Relaxed structures: BaSrNCl

One point defect at a time was put into BaSrNCl: Sr vacancy; Ba vacancy; O interstitial. The perfect cell has 28 atoms. Its lattice was held, and the atoms relaxed.

BaSrNCl (R3m), relaxed in r2SCAN+D3(BJ):
{"group": "R3m", "cell": {"a": 3.956, "c": 22.008}, "sites": [["Ba", "3a", 0, 0, 0.9999], ["Cl", "3a", 0, 0, 0.2213], ["N", "3a", 0, 0, 0.7329], ["Sr", "3a", 0, 0, 0.4614]]}

A neutral Sr vacancy in BaSrNCl (R3m), 28-atom cell, spin-polarized, relaxed in HSE06:
{"group": "R3", "cell": {"a": 10.525, "c": 22.126}, "sites": [["Ba", "3a", 0, 0, 0.8555], ["Ba", "9b", 0.0484, 0.812, 0.5223], ["Ba", "9b", 0.1534, 0.4309, 0.8585], ["Cl", "3a", 0, 0, 0.636], ["Cl", "9b", 0.0528, 0.7986, 0.2984], ["Cl", "9b", 0.1426, 0.4291, 0.6349], ["N", "3a", 0, 0, 0.1225], ["N", "9b", 0.0384, 0.8029, 0.7908], ["N", "9b", 0.1202, 0.3992, 0.1322], ["Sr", "9b", 0.0472, 0.809, 0.0618], ["Sr", "9b", 0.143, 0.4279, 0.3951]]}

A neutral Sr vacancy in BaSrNCl (R3m), 28-atom cell, spin-polarized, relaxed in PBEsol:
{"group": "R3", "cell": {"a": 10.399, "c": 21.906}, "sites": [["Ba", "3a", 0, 0, 0.5717], ["Ba", "9b", 0.0567, 0.2362, 0.2364], ["Ba", "9b", 0.1476, 0.7143, 0.573], ["Cl", "3a", 0, 0, 0.7919], ["Cl", "9b", 0.048, 0.2378, 0.4605], ["Cl", "9b", 0.1323, 0.7208, 0.7964], ["N", "3a", 0, 0, 0.308], ["N", "9b", 0.0547, 0.2686, 0.9625], ["N", "9b", 0.1361, 0.7045, 0.3045], ["Sr", "9b", 0.0469, 0.2392, 0.7004], ["Sr", "9b", 0.1432, 0.7169, 0.0342]]}

A neutral Sr vacancy in BaSrNCl (R3m), 28-atom cell, spin-polarized, relaxed in r2SCAN:
{"group": "R3", "cell": {"a": 10.526, "c": 22.122}, "sites": [["Ba", "3a", 0, 0, 0.5724], ["Ba", "9b", 0.0561, 0.2358, 0.2363], ["Ba", "9b", 0.146, 0.715, 0.5727], ["Cl", "3a", 0, 0, 0.7922], ["Cl", "9b", 0.0474, 0.2379, 0.4604], ["Cl", "9b", 0.1328, 0.7199, 0.7963], ["N", "3a", 0, 0, 0.3069], ["N", "9b", 0.0544, 0.2678, 0.9633], ["N", "9b", 0.1361, 0.705, 0.3047], ["Sr", "9b", 0.0478, 0.2387, 0.7003], ["Sr", "9b", 0.1425, 0.7144, 0.0339]]}

A neutral Sr vacancy in BaSrNCl (R3m), 28-atom cell, spin-polarized, relaxed in r2SCAN+D3(BJ):
{"group": "R3", "cell": {"a": 10.468, "c": 22.008}, "sites": [["Ba", "3a", 0, 0, 0.5722], ["Ba", "9b", 0.0562, 0.2356, 0.2361], ["Ba", "9b", 0.146, 0.7148, 0.5724], ["Cl", "3a", 0, 0, 0.7923], ["Cl", "9b", 0.0479, 0.2381, 0.4606], ["Cl", "9b", 0.1345, 0.7196, 0.7958], ["N", "3a", 0, 0, 0.3072], ["N", "9b", 0.0542, 0.2673, 0.9634], ["N", "9b", 0.1363, 0.7054, 0.3048], ["Sr", "9b", 0.0478, 0.2389, 0.7005], ["Sr", "9b", 0.1425, 0.7147, 0.0342]]}

A neutral Ba vacancy in BaSrNCl (R3m), 28-atom cell, spin-polarized, relaxed in HSE06:
{"group": "R3", "cell": {"a": 10.525, "c": 22.126}, "sites": [["Ba", "9b", 0.0528, 0.8076, 0.6679], ["Ba", "9b", 0.1406, 0.4233, 0.0012], ["Cl", "3a", 0, 0, 0.7768], ["Cl", "9b", 0.048, 0.8128, 0.4458], ["Cl", "9b", 0.1388, 0.4224, 0.7805], ["N", "3a", 0, 0, 0.2708], ["N", "9b", 0.0517, 0.7948, 0.923], ["N", "9b", 0.1409, 0.4296, 0.271], ["Sr", "3a", 0, 0, 0.5425], ["Sr", "9b", 0.054, 0.8171, 0.2051], ["Sr", "9b", 0.1454, 0.4317, 0.5393]]}

A neutral Ba vacancy in BaSrNCl (R3m), 28-atom cell, spin-polarized, relaxed in PBEsol:
{"group": "R3", "cell": {"a": 10.399, "c": 21.906}, "sites": [["Ba", "9b", 0.0546, 0.2462, 0.6651], ["Ba", "9b", 0.1383, 0.7178, 0.9985], ["Cl", "3a", 0, 0, 0.2231], ["Cl", "9b", 0.0511, 0.2454, 0.8867], ["Cl", "9b", 0.1471, 0.7155, 0.2208], ["N", "3a", 0, 0, 0.7284], ["N", "9b", 0.0437, 0.2363, 0.3961], ["N", "9b", 0.1263, 0.719, 0.7429], ["Sr", "3a", 0, 0, 0.4587], ["Sr", "9b", 0.047, 0.2329, 0.1271], ["Sr", "9b", 0.1498, 0.7212, 0.4623]]}

A neutral Ba vacancy in BaSrNCl (R3m), 28-atom cell, spin-polarized, relaxed in r2SCAN:
{"group": "R3", "cell": {"a": 10.526, "c": 22.122}, "sites": [["Ba", "9b", 0.0521, 0.2444, 0.665], ["Ba", "9b", 0.14, 0.7193, 0.9983], ["Cl", "3a", 0, 0, 0.2232], ["Cl", "9b", 0.05, 0.2437, 0.8863], ["Cl", "9b", 0.1467, 0.7152, 0.2206], ["N", "3a", 0, 0, 0.7292], ["N", "9b", 0.0446, 0.2371, 0.396], ["N", "9b", 0.128, 0.7183, 0.7438], ["Sr", "3a", 0, 0, 0.4577], ["Sr", "9b", 0.0471, 0.2348, 0.1276], ["Sr", "9b", 0.1503, 0.7207, 0.4618]]}

A neutral Ba vacancy in BaSrNCl (R3m), 28-atom cell, spin-polarized, relaxed in r2SCAN+D3(BJ):
{"group": "R3", "cell": {"a": 10.468, "c": 22.008}, "sites": [["Ba", "9b", 0.0527, 0.2451, 0.6646], ["Ba", "9b", 0.1397, 0.7195, 0.998], ["Cl", "3a", 0, 0, 0.2234], ["Cl", "9b", 0.05, 0.2424, 0.8866], ["Cl", "9b", 0.1471, 0.7155, 0.2206], ["N", "3a", 0, 0, 0.7291], ["N", "9b", 0.0449, 0.2373, 0.396], ["N", "9b", 0.1285, 0.7182, 0.7438], ["Sr", "3a", 0, 0, 0.4577], ["Sr", "9b", 0.0469, 0.2349, 0.1279], ["Sr", "9b", 0.1503, 0.7209, 0.4619]]}

A neutral O interstitial in BaSrNCl (R3m), 28-atom cell, relaxed in HSE06:
29
Lattice="1.989 -5.7417 7.3753 -3.978 -4.5934 -7.3753 5.967 -1.1483 -7.3753" pbc="T T T"
N 1.909 -5.732 -8.85
N 3.985 -2.802 -8.51
Ba 1.956 -7.984 -7.45
Ba -0.003 -4.52 -7.403
Ba 3.973 -4.778 -7.236
Cl 5.97 -3.219 -5.024
Cl 2.003 -10.233 -4.919
Cl 3.988 -6.917 -4.888
Cl 0.007 -6.806 -4.944
Cl -2.016 -3.363 -4.932
Cl 1.94 -3.357 -4.92
Sr 5.975 -5.37 -3.038
Sr -0.015 -9.108 -2.881
Sr 2.013 -5.67 -2.861
Sr 3.936 -2.171 -2.865
Sr 4.028 -9.154 -2.77
Sr -1.953 -5.631 -2.847
Sr -0.062 -2.236 -2.794
O 5.979 -7.409 -2.004
N -1.982 -7.899 -1.58
N 3.986 -4.461 -1.56
N 2.073 -7.964 -1.451
N 0.064 -4.592 -1.481
N 1.896 -1.017 -1.489
Ba 0.039 -6.861 -0.066
Ba 4.047 -6.832 -0.102
Ba 7.883 -6.805 -0.12
Ba 1.977 -3.366 -0.069
Cl 2.038 -5.661 2.361

A neutral O interstitial in BaSrNCl (R3m), 28-atom cell, relaxed in PBEsol:
29
Lattice="1.9652 -5.673 7.3021 -3.9304 -4.5384 -7.3021 5.8955 -1.1346 -7.3021" pbc="T T T"
N 1.883 -5.668 -8.763
N 3.939 -2.783 -8.424
Ba 1.935 -7.899 -7.366
Ba -0.001 -4.469 -7.31
Ba 3.927 -4.741 -7.142
Cl 5.893 -3.163 -4.98
Cl 1.986 -10.104 -4.858
Cl 0.008 -6.723 -4.892
Cl -1.997 -3.321 -4.89
Cl 1.914 -3.313 -4.874
Cl 3.941 -6.852 -4.83
Sr 5.904 -5.307 -3.032
Sr -0.014 -8.995 -2.866
Sr 3.888 -2.145 -2.854
Sr 3.976 -9.042 -2.754
Sr -1.933 -5.555 -2.838
Sr 1.991 -5.602 -2.849
Sr -0.055 -2.205 -2.785
O 5.905 -7.323 -1.982
N -1.958 -7.798 -1.579
N 3.939 -4.405 -1.556
N 0.069 -4.535 -1.468
N 1.868 -0.999 -1.473
N 2.052 -7.864 -1.434
Ba 0.034 -6.782 -0.052
Ba 4.002 -6.745 -0.077
Ba 7.784 -6.716 -0.097
Ba 1.955 -3.322 -0.05
Cl 2.019 -5.601 2.341

A neutral O interstitial in BaSrNCl (R3m), 28-atom cell, relaxed in r2SCAN:
29
Lattice="1.9893 -5.7425 7.374 -3.9785 -4.594 -7.374 5.9678 -1.1485 -7.374" pbc="T T T"
N 1.91 -5.735 -8.854
N 3.987 -2.817 -8.501
Ba 1.956 -7.99 -7.441
Ba -0.001 -4.521 -7.39
Ba 3.974 -4.795 -7.217
Cl 5.968 -3.209 -5.023
Cl 2.008 -10.229 -4.907
Cl 3.989 -6.931 -4.876
Cl 0.009 -6.806 -4.939
Cl -2.019 -3.364 -4.932
Cl 1.939 -3.353 -4.918
Sr 5.977 -5.372 -3.052
Sr -0.013 -9.105 -2.887
Sr 2.014 -5.67 -2.868
Sr -1.956 -5.628 -2.857
Sr 3.936 -2.17 -2.874
Sr 4.032 -9.15 -2.773
Sr -0.064 -2.229 -2.803
O 5.977 -7.419 -2.015
N -1.983 -7.899 -1.594
N 3.988 -4.461 -1.573
N 2.075 -7.962 -1.455
N 0.066 -4.592 -1.486
N 1.893 -1.013 -1.495
Ba 0.037 -6.863 -0.057
Ba 4.052 -6.829 -0.088
Ba 7.88 -6.799 -0.109
Ba 1.976 -3.362 -0.059
Cl 2.038 -5.664 2.367

A neutral O interstitial in BaSrNCl (R3m), 28-atom cell, relaxed in r2SCAN+D3(BJ):
29
Lattice="1.9782 -5.7107 7.3359 -3.9565 -4.5685 -7.3359 5.9347 -1.1421 -7.3359" pbc="T T T"
N 1.901 -5.705 -8.81
N 3.966 -2.804 -8.451
Ba 1.946 -7.948 -7.397
Ba -0.001 -4.497 -7.345
Ba 3.953 -4.775 -7.171
Cl 5.934 -3.184 -5.001
Cl 1.999 -10.171 -4.883
Cl 0.008 -6.768 -4.915
Cl -2.009 -3.345 -4.911
Cl 1.928 -3.332 -4.895
Cl 3.967 -6.902 -4.848
Sr 5.944 -5.34 -3.044
Sr -0.009 -9.052 -2.875
Sr 2.003 -5.639 -2.858
Sr 3.912 -2.157 -2.863
Sr 4.01 -9.101 -2.76
Sr -1.947 -5.593 -2.847
Sr -0.064 -2.215 -2.792
O 5.943 -7.38 -2.008
N -1.973 -7.854 -1.588
N 3.966 -4.438 -1.567
N 0.066 -4.565 -1.48
N 1.885 -1.008 -1.488
N 2.061 -7.918 -1.449
Ba 0.035 -6.826 -0.051
Ba 4.03 -6.788 -0.08
Ba 7.836 -6.756 -0.103
Ba 1.965 -3.342 -0.053
Cl 2.027 -5.636 2.356
